Computed properties of PbZnTe2 (Pmn21)

PbZnTe2 was derived from PbCdSe2 (Pmn21; itself made from InS by substitution) by replacing Se by Te, then replacing Cd by Zn.

Method
We optimised the atoms and lattice with plane-wave rev-vdW-DF2 in Quantum ESPRESSO, keeping the symmetry. We then ran the hybrid HSE06@PBE (GPAW) and GLLB-SC (GPAW) on the result.

Computing times, on virtual CPUs of a shared server
Method | k-points | One run
rev-vdW-DF2 (Quantum ESPRESSO) | 5×5×2 | not given
GLLB-SC (GPAW) | 5×5×2 | 83 s on 2 CPUs
HSE06@PBE (GPAW) | 3×3×1 | 60 s on 2 CPUs
One run is the wall time to compute the 8-atom cell from scratch, at fixed geometry with those k-points, plus any analysis of its bands, orbitals and charges, which differs between methods.

A machine-learned potential finds that this structure, once disturbed, distorts and gains at least 34 meV per atom. Spin-orbit coupling is left out of the properties listed below, though the crystal holds Pb and Te.

Structure
{"space_group": "Pmn21 (No. 31)", "abc_angstrom": [4.377, 4.823, 12.726], "angles": [90, 90, 90], "sites": [["Te", "2a", 0, 0.4717, 0.3858], ["Te", "2a", 0, 0.0138, 0.6433], ["Zn", "2a", 0, 0.796, 0.8298], ["Pb", "2a", 0, 0.5309, 0.1411]]}

Zn has 3 Te at 2.60 to 2.64 Å.

Properties
Band gap (eV): rev-vdW-DF2 gives 0.59, HSE06@PBE gives 0.96, GLLB-SC gives 1.29
Formation energy (eV/atom): rev-vdW-DF2 gives −0.229
Volume per atom (Å³): rev-vdW-DF2 gives 33.58
Harmonic-mean electron mass (m_e): GLLB-SC gives 0.169
Harmonic-mean hole mass (m_e): GLLB-SC gives 0.51

In rev-vdW-DF2 the gap is indirect; the valence edge is mainly Te p; the conduction edge is mainly Pb p.